Orthorhombic CdZr3N from first principles

CdZr3N was modelled from MgZr3N (Pmmm) by replacing Mg by Cd.

How was it computed?
r2SCAN: meta-GGA DFT (our DFT code), gave the structure
HSE06: hybrid DFT (our DFT code), relaxed for itself

Computing times, on virtual CPUs of a shared Intel Xeon server
Method | k-points | One run
r2SCAN (our DFT code) | 11×8×6 | 77 s on 1 CPU
r2SCAN+rVV10 (our DFT code) | 11×8×6 | 52 s on 1 CPU
HSE06 (our DFT code) | 9×7×5 | 63 s on 4 CPUs
One run is the wall time to compute the 5-atom cell from scratch, at fixed geometry with those k-points, plus any analysis of its bands, orbitals and charges, which differs between methods.

The plasma energy is the unscreened one, from the bands' slopes on the Fermi surface, which was sampled on a fine grid of its own, and not on the k-mesh. It is not the plasmon's energy, which is shifted by transitions between bands. Among metals that have been measured, Drude fits to optical data mostly come within 10% of such values for simple and noble metals. They are up to about 40% lower for transition metals and their compounds, and lower still for strongly correlated ones. The mean over directions is a root mean square. The resistivity is only the part that phonons cause in a perfect, ordered crystal, by the Boltzmann equation with harmonic phonons and no thermal expansion. In tests, half of 74 compounds measured 1.1 to 2 times r2SCAN's value, or 1.2 to 2.1 times PBEsol's, in part from their defects. A quarter measured more, carbides often several times as much, and a few about a third less than was computed. The mean over directions is the inverse of the mean conductivity, and is near a polycrystal's value. HSE06 tends to make a metal's bands too wide and its moments too large, so a GGA is often nearer to measurement.

Where are the atoms?
The crystal is orthorhombic (Pmmm). Its primitive cell in extended XYZ format, in Å:
5
Lattice="3.3254 0 0 0 4.4048 0 0 0 6.3667" pbc="T T T"
N 0 2.202 3.183
Cd 0 0 0
Zr 0 0 3.183
Zr 1.663 2.202 1.662
Zr 1.663 2.202 4.705

What is known of its stability?
At 0 K, r2SCAN finds no imaginary vibration in a supercell of 120 atoms.

What does the calculation predict?
Formation energy (eV/atom): r2SCAN gives −0.881, HSE06 gives −0.853
Volume per atom (Å³): r2SCAN gives 18.65, HSE06 gives 18.56
Resistivity from phonons at 300 K (mean over directions), in μΩ cm: r2SCAN gives 39.7
Drude plasma energy (mean over directions), in eV: r2SCAN gives 3.34

It has no band gap in r2SCAN, and the states at the Fermi level are mainly Zr d. It has none in HSE06 either. GAM in the program VASP disagrees on the formation energy, giving −0.485 eV/atom.